Relaxed structures: HfGeO4

Superlattices of HfGeO4 and TiGeO4 were built with (001) interfaces. Each has n planes of Hf and then n of Ti, and n was varied. Each stands free: its atoms and lattice relaxed, so the two kinds of layer share one in-plane lattice. The two pure crystals are given unstrained, in the same structure.

HfTiGe2O8 (I-4), 1 + 1 superlattice, relaxed in r2SCAN (VASP):
{"group": "I-4", "cell": {"a": 4.779, "c": 10.38}, "sites": [["Ge", "2b", 0, 0, 0.5], ["Ge", "2d", 0, 0.5, 0.75], ["Hf", "2a", 0, 0, 0], ["O", "8g", 0.1782, 0.2681, 0.416], ["O", "8g", 0.1861, 0.7746, 0.8292], ["Ti", "2c", 0, 0.5, 0.25]]}

HfTiGe2O8 (I-4), 1 + 1 superlattice, relaxed in PBEsol (VASP):
{"group": "I-4", "cell": {"a": 4.773, "c": 10.326}, "sites": [["Ge", "2b", 0, 0, 0.5], ["Ge", "2d", 0, 0.5, 0.75], ["Hf", "2a", 0, 0, 0], ["O", "8g", 0.1789, 0.2683, 0.4147], ["O", "8g", 0.1872, 0.7752, 0.8302], ["Ti", "2c", 0, 0.5, 0.25]]}

HfTiGe2O8 (P2/c), 2 + 2 superlattice, relaxed in r2SCAN (VASP):
{"group": "P2/c", "cell": {"a": 4.78, "b": 10.378, "c": 4.776, "beta": 90.02}, "sites": [["Ge", "2e", 0, 0.3797, 0.75], ["Ge", "2f", 0.5, 0.1293, 0.75], ["Hf", "2e", 0, 0.1272, 0.25], ["O", "4g", 0.1854, 0.2984, 0.023], ["O", "4g", 0.2314, 0.0443, 0.9239], ["O", "4g", 0.2741, 0.4576, 0.5593], ["O", "4g", 0.3219, 0.2119, 0.4801], ["Ti", "2f", 0.5, 0.3769, 0.25]]}

HfTiGe2O8 (P2/c), 2 + 2 superlattice, relaxed in PBEsol (VASP):
{"group": "P2/c", "cell": {"a": 4.775, "b": 10.322, "c": 4.771, "beta": 90.03}, "sites": [["Ge", "2e", 0, 0.38, 0.75], ["Ge", "2f", 0.5, 0.1298, 0.75], ["Hf", "2e", 0, 0.1272, 0.25], ["O", "4g", 0.1864, 0.2975, 0.0235], ["O", "4g", 0.2313, 0.0433, 0.9244], ["O", "4g", 0.2748, 0.4589, 0.5581], ["O", "4g", 0.3211, 0.2135, 0.4798], ["Ti", "2f", 0.5, 0.377, 0.25]]}

TiGeO4 (I41/a), relaxed in r2SCAN (VASP):
{"group": "I4_1/a", "origin": 2, "cell": {"a": 4.704, "c": 10.293}, "sites": [["Ge", "4a", 0, 0.25, 0.125], ["O", "16f", 0.1926, 0.023, 0.7942], ["Ti", "4b", 0, 0.25, 0.625]]}
